Relaxed structures: Sr2HfZrO6

In Sr2HfZrO6, every Hf atom was replaced by Sn or Pb. Each began in the structure of Sr2HfZrO6, and the atoms and the lattice relaxed within its symmetry.

Sr2HfZrO6 (Fm-3m), unstable to distortion according to a learned potential, relaxed in SCAN (VASP):
{"group": "Fm-3m", "cell": {"a": 8.238}, "sites": [["Hf", "4a", 0, 0, 0], ["O", "24e", 0, 0, 0.2484], ["Sr", "8c", 0.25, 0.25, 0.25], ["Zr", "4b", 0, 0, 0.5]]}

Sr2HfZrO6 (Fm-3m), unstable to distortion according to a learned potential, relaxed in WC (SIESTA):
{"group": "Fm-3m", "cell": {"a": 8.235}, "sites": [["Hf", "4a", 0, 0, 0], ["O", "24e", 0, 0, 0.2489], ["Sr", "8c", 0.25, 0.25, 0.25], ["Zr", "4b", 0, 0, 0.5]]}

Sr2SnZrO6 (Fm-3m), unstable to distortion according to a learned potential, relaxed in SCAN (VASP):
{"group": "Fm-3m", "cell": {"a": 8.201}, "sites": [["O", "24e", 0, 0, 0.2483], ["Sn", "4a", 0, 0, 0], ["Sr", "8c", 0.25, 0.25, 0.25], ["Zr", "4b", 0, 0, 0.5]]}

Sr2SnZrO6 (Fm-3m), unstable to distortion according to a learned potential, relaxed in WC (SIESTA):
{"group": "Fm-3m", "cell": {"a": 8.217}, "sites": [["O", "24e", 0, 0, 0.2498], ["Sn", "4a", 0, 0, 0], ["Sr", "8c", 0.25, 0.25, 0.25], ["Zr", "4b", 0, 0, 0.5]]}

Sr2PbZrO6 (Fm-3m), unstable to distortion according to a learned potential, relaxed in PBE (VASP):
{"group": "Fm-3m", "cell": {"a": 8.463}, "sites": [["O", "24e", 0, 0, 0.2552], ["Pb", "4a", 0, 0, 0], ["Sr", "8c", 0.25, 0.25, 0.25], ["Zr", "4b", 0, 0, 0.5]]}

Sr2PbZrO6 (Fm-3m), unstable to distortion according to a learned potential, relaxed in WC (SIESTA):
{"group": "Fm-3m", "cell": {"a": 8.385}, "sites": [["O", "24e", 0, 0, 0.2554], ["Pb", "4a", 0, 0, 0], ["Sr", "8c", 0.25, 0.25, 0.25], ["Zr", "4b", 0, 0, 0.5]]}
